Relaxed structures: LiGaAsI

The amount of Cd in LiGaAsI was varied, by putting it in place of one Li atom in cells of 28 and 16 atoms. In each cell the atoms and the lattice relaxed.

Cd substituting for Li in LiGaAsI (R3m), 14.3% Cd, relaxed in PBE (VASP):
{"group": "R3", "cell": {"a": 11.06, "c": 22.678}, "sites": [["As", "3a", 0, 0, 0.7994], ["As", "9b", 0.0458, 0.81, 0.4795], ["As", "9b", 0.1422, 0.4299, 0.8132], ["Cd", "3a", 0, 0, 0.914], ["Ga", "3a", 0, 0, 0.449], ["Ga", "9b", 0.0459, 0.809, 0.1177], ["Ga", "9b", 0.1355, 0.4184, 0.4469], ["I", "3a", 0, 0, 0.319], ["I", "9b", 0.0478, 0.8063, 0.9834], ["I", "9b", 0.1411, 0.4276, 0.3172], ["Li", "9b", 0.0459, 0.8117, 0.5941], ["Li", "9b", 0.1439, 0.4323, 0.9278]]}

Cd substituting for Li in LiGaAsI (R3m), 25% Cd, relaxed in PBE (VASP) (doubtful):
{"group": "R3m", "cell": {"a": 8.491, "c": 22.647}, "sites": [["As", "3a", 0, 0, 0.8132], ["As", "9b", 0.1676, 0.3352, 0.1617], ["Cd", "3a", 0, 0, 0.9285], ["Ga", "3a", 0, 0, 0.4645], ["Ga", "9b", 0.1732, 0.3465, 0.8011], ["I", "3a", 0, 0, 0.3331], ["I", "9b", 0.0022, 0.5011, 0.3314], ["Li", "9b", 0.005, 0.5025, 0.9434]]}
